Relaxed structures: InAlP2

Biaxial strain was applied to InAlP2 in the (11-20) plane. Positive strain is tensile. Indices refer to the conventional cell of the ordered crystal (R3m). On the cubic axes of the simpler crystal in which Al and In aren't told apart, (11-20) is of the type {110}. The atoms and the rest of the lattice relaxed, so that the only stress is the imposed one.

InAlP2 (R3m), relaxed in PBEsol (our DFT code):
{"group": "R3m", "cell": {"a": 4.01, "c": 39.356}, "sites": [["Al", "3a", 0, 0, 0.2476], ["Al", "3a", 0, 0, 0.5023], ["In", "3a", 0, 0, 0.7527], ["In", "3a", 0, 0, 0.9979], ["P", "3a", 0, 0, 0.0621], ["P", "3a", 0, 0, 0.3074], ["P", "3a", 0, 0, 0.5626], ["P", "3a", 0, 0, 0.8175]]}

InAlP2 (R3m), +1% biaxial strain in the (11-20) plane, relaxed in r2SCAN (our DFT code):
{"group": "Cm", "cell": {"a": 7.034, "b": 3.996, "c": 13.511, "beta": 99.99}, "sites": [["Al", "2a", 0.0024, 0.5, 0.5076], ["Al", "2a", 0.2482, 0, 0.7433], ["In", "2a", 0.2539, 0.5, 0.2583], ["In", "2a", 0.4996, 0.5, 0.9937], ["P", "2a", 0.0611, 0, 0.1859], ["P", "2a", 0.0618, 0.5, 0.6874], ["P", "2a", 0.3068, 0, 0.9215], ["P", "2a", 0.3162, 0.5, 0.4522]]}

InAlP2 (R3m), +1% biaxial strain in the (11-20) plane, relaxed in PBEsol (our DFT code):
{"group": "Cm", "cell": {"a": 7.014, "b": 3.983, "c": 13.455, "beta": 100.01}, "sites": [["Al", "2a", 0.0024, 0.5, 0.5073], ["Al", "2a", 0.2483, 0, 0.7432], ["In", "2a", 0.2539, 0.5, 0.2583], ["In", "2a", 0.4997, 0.5, 0.994], ["P", "2a", 0.061, 0, 0.186], ["P", "2a", 0.0618, 0.5, 0.6875], ["P", "2a", 0.3069, 0, 0.9219], ["P", "2a", 0.316, 0.5, 0.4519]]}

InAlP2 (R3m), +1% biaxial strain in the (11-20) plane, relaxed in LDA (CP2K):
{"group": "Cm", "cell": {"a": 6.967, "b": 3.956, "c": 13.367, "beta": 100.0}, "sites": [["Al", "2a", 0.0023, 0.5, 0.5072], ["Al", "2a", 0.2483, 0, 0.7432], ["In", "2a", 0.2539, 0.5, 0.2584], ["In", "2a", 0.4998, 0.5, 0.994], ["P", "2a", 0.061, 0, 0.186], ["P", "2a", 0.0618, 0.5, 0.6874], ["P", "2a", 0.3069, 0, 0.9217], ["P", "2a", 0.3161, 0.5, 0.4521]]}

InAlP2 (R3m), +2% biaxial strain in the (11-20) plane, relaxed in r2SCAN (our DFT code):
{"group": "Cm", "cell": {"a": 7.104, "b": 3.973, "c": 13.645, "beta": 99.99}, "sites": [["Al", "2a", 0.0025, 0.5, 0.508], ["Al", "2a", 0.2486, 0, 0.7437], ["In", "2a", 0.0011, 0, 0.9939], ["In", "2a", 0.2549, 0.5, 0.2584], ["P", "2a", 0.0602, 0, 0.1857], ["P", "2a", 0.0611, 0.5, 0.6871], ["P", "2a", 0.3063, 0, 0.9213], ["P", "2a", 0.3152, 0.5, 0.4519]]}

InAlP2 (R3m), +2% biaxial strain in the (11-20) plane, relaxed in PBEsol (our DFT code):
{"group": "Cm", "cell": {"a": 7.084, "b": 3.958, "c": 13.588, "beta": 100.01}, "sites": [["Al", "2a", 0.0026, 0.5, 0.5076], ["Al", "2a", 0.2488, 0, 0.7436], ["In", "2a", 0.0012, 0, 0.9942], ["In", "2a", 0.255, 0.5, 0.2584], ["P", "2a", 0.0601, 0, 0.1857], ["P", "2a", 0.061, 0.5, 0.6872], ["P", "2a", 0.3063, 0, 0.9218], ["P", "2a", 0.3149, 0.5, 0.4515]]}

InAlP2 (R3m), +2% biaxial strain in the (11-20) plane, relaxed in LDA (CP2K):
{"group": "Cm", "cell": {"a": 7.036, "b": 3.932, "c": 13.5, "beta": 100.0}, "sites": [["Al", "2a", 0.0024, 0.5, 0.5075], ["Al", "2a", 0.2488, 0, 0.7436], ["In", "2a", 0.0013, 0, 0.9943], ["In", "2a", 0.2549, 0.5, 0.2585], ["P", "2a", 0.0601, 0, 0.1858], ["P", "2a", 0.0611, 0.5, 0.6871], ["P", "2a", 0.3063, 0, 0.9216], ["P", "2a", 0.315, 0.5, 0.4517]]}

InAlP2 (R3m), +3% biaxial strain in the (11-20) plane, relaxed in r2SCAN (our DFT code):
{"group": "Cm", "cell": {"a": 7.174, "b": 3.952, "c": 13.778, "beta": 99.99}, "sites": [["Al", "2a", 0.0026, 0.5, 0.5082], ["Al", "2a", 0.2488, 0, 0.744], ["In", "2a", 0.0022, 0, 0.9941], ["In", "2a", 0.2559, 0.5, 0.2585], ["P", "2a", 0.0596, 0, 0.1855], ["P", "2a", 0.0605, 0.5, 0.6869], ["P", "2a", 0.3058, 0, 0.9212], ["P", "2a", 0.3146, 0.5, 0.4516]]}

InAlP2 (R3m), +3% biaxial strain in the (11-20) plane, relaxed in PBEsol (our DFT code):
{"group": "Cm", "cell": {"a": 7.153, "b": 3.936, "c": 13.721, "beta": 100.01}, "sites": [["Al", "2a", 0.0027, 0.5, 0.5079], ["Al", "2a", 0.2492, 0, 0.744], ["In", "2a", 0.0024, 0, 0.9944], ["In", "2a", 0.256, 0.5, 0.2584], ["P", "2a", 0.0594, 0, 0.1855], ["P", "2a", 0.0604, 0.5, 0.687], ["P", "2a", 0.3057, 0, 0.9217], ["P", "2a", 0.3142, 0.5, 0.4511]]}

InAlP2 (R3m), +3% biaxial strain in the (11-20) plane, relaxed in LDA (CP2K):
{"group": "Cm", "cell": {"a": 7.105, "b": 3.911, "c": 13.632, "beta": 100.0}, "sites": [["Al", "2a", 0.0026, 0.5, 0.5078], ["Al", "2a", 0.2491, 0, 0.744], ["In", "2a", 0.0024, 0, 0.9945], ["In", "2a", 0.256, 0.5, 0.2585], ["P", "2a", 0.0594, 0, 0.1855], ["P", "2a", 0.0604, 0.5, 0.6869], ["P", "2a", 0.3057, 0, 0.9215], ["P", "2a", 0.3143, 0.5, 0.4513]]}

InAlP2 (R3m), +3% biaxial strain in the (11-20) plane, other dimensions held, relaxed in r2SCAN (our DFT code):
{"group": "Cm", "cell": {"a": 7.174, "b": 4.021, "c": 13.778, "beta": 99.99}, "sites": [["Al", "2a", 0.0026, 0.5, 0.5081], ["Al", "2a", 0.2484, 0, 0.744], ["In", "2a", 0.0004, 0, 0.9936], ["In", "2a", 0.2546, 0.5, 0.2579], ["P", "2a", 0.0606, 0, 0.1858], ["P", "2a", 0.0613, 0.5, 0.6872], ["P", "2a", 0.3064, 0, 0.9216], ["P", "2a", 0.3158, 0.5, 0.4518]]}

InAlP2 (R3m), +3% biaxial strain in the (11-20) plane, other dimensions held, relaxed in PBEsol (our DFT code):
{"group": "Cm", "cell": {"a": 7.153, "b": 4.01, "c": 13.721, "beta": 100.01}, "sites": [["Al", "2a", 0.0026, 0.5, 0.5077], ["Al", "2a", 0.2486, 0, 0.7439], ["In", "2a", 0.0005, 0, 0.9939], ["In", "2a", 0.2545, 0.5, 0.2578], ["P", "2a", 0.0606, 0, 0.1859], ["P", "2a", 0.0613, 0.5, 0.6873], ["P", "2a", 0.3064, 0, 0.9221], ["P", "2a", 0.3155, 0.5, 0.4514]]}

InAlP2 (R3m), +3% biaxial strain in the (11-20) plane, other dimensions held, relaxed in LDA (CP2K):
{"group": "Cm", "cell": {"a": 7.105, "b": 3.982, "c": 13.632, "beta": 100.0}, "sites": [["Al", "2a", 0.0025, 0.5, 0.5076], ["Al", "2a", 0.2486, 0, 0.744], ["In", "2a", 0.0006, 0, 0.994], ["In", "2a", 0.2545, 0.5, 0.2579], ["P", "2a", 0.0605, 0, 0.1859], ["P", "2a", 0.0613, 0.5, 0.6872], ["P", "2a", 0.3064, 0, 0.922], ["P", "2a", 0.3156, 0.5, 0.4515]]}
